Relaxed structures: ReO3

One point defect at a time was put into ReO3: O vacancy; Re vacancy. The perfect cell has 32 atoms. Its lattice was held, and the atoms relaxed.

ReO3 (Pm-3m), relaxed in PBE (CP2K):
{"group": "Pm-3m", "cell": {"a": 3.76}, "sites": [["O", "3d", 0, 0, 0.5], ["Re", "1a", 0, 0, 0]]}

A neutral O vacancy in ReO3 (Pm-3m), 32-atom cell, relaxed in r2SCAN (VASP):
{"group": "P4/mmm", "cell": {"a": 7.531, "c": 7.531}, "sites": [["O", "1b", 0, 0, 0.5], ["O", "1c", 0.5, 0.5, 0], ["O", "1d", 0.5, 0.5, 0.5], ["O", "2e", 0, 0.5, 0.5], ["O", "2f", 0, 0.5, 0], ["O", "8s", 0, 0.2458, 0.2403], ["O", "8t", 0.2484, 0.5, 0.2503], ["Re", "2g", 0, 0, 0.2508], ["Re", "2h", 0.5, 0.5, 0.25], ["Re", "4i", 0, 0.5, 0.2489]]}

A neutral O vacancy in ReO3 (Pm-3m), 32-atom cell, relaxed in PBE (CP2K):
{"group": "P4/mmm", "cell": {"a": 7.52, "c": 7.52}, "sites": [["O", "1b", 0, 0, 0.5], ["O", "1c", 0.5, 0.5, 0], ["O", "1d", 0.5, 0.5, 0.5], ["O", "2e", 0, 0.5, 0.5], ["O", "2f", 0, 0.5, 0], ["O", "8s", 0, 0.2459, 0.2414], ["O", "8t", 0.2486, 0.5, 0.2502], ["Re", "2g", 0, 0, 0.2532], ["Re", "2h", 0.5, 0.5, 0.25], ["Re", "4i", 0, 0.5, 0.2489]]}

A neutral Re vacancy in ReO3 (Pm-3m), 32-atom cell, relaxed in r2SCAN (VASP):
{"group": "Pm-3m", "cell": {"a": 7.531}, "sites": [["O", "6e", 0, 0, 0.2647], ["O", "6f", 0.252, 0.5, 0.5], ["O", "12h", 0, 0.2551, 0.5], ["Re", "1b", 0.5, 0.5, 0.5], ["Re", "3c", 0, 0.5, 0.5], ["Re", "3d", 0, 0, 0.5]]}

A neutral Re vacancy in ReO3 (Pm-3m), 32-atom cell, relaxed in PBE (CP2K):
{"group": "Pm-3m", "cell": {"a": 7.52}, "sites": [["O", "6e", 0, 0, 0.2655], ["O", "6f", 0.252, 0.5, 0.5], ["O", "12h", 0, 0.2551, 0.5], ["Re", "1b", 0.5, 0.5, 0.5], ["Re", "3c", 0, 0.5, 0.5], ["Re", "3d", 0, 0, 0.5]]}
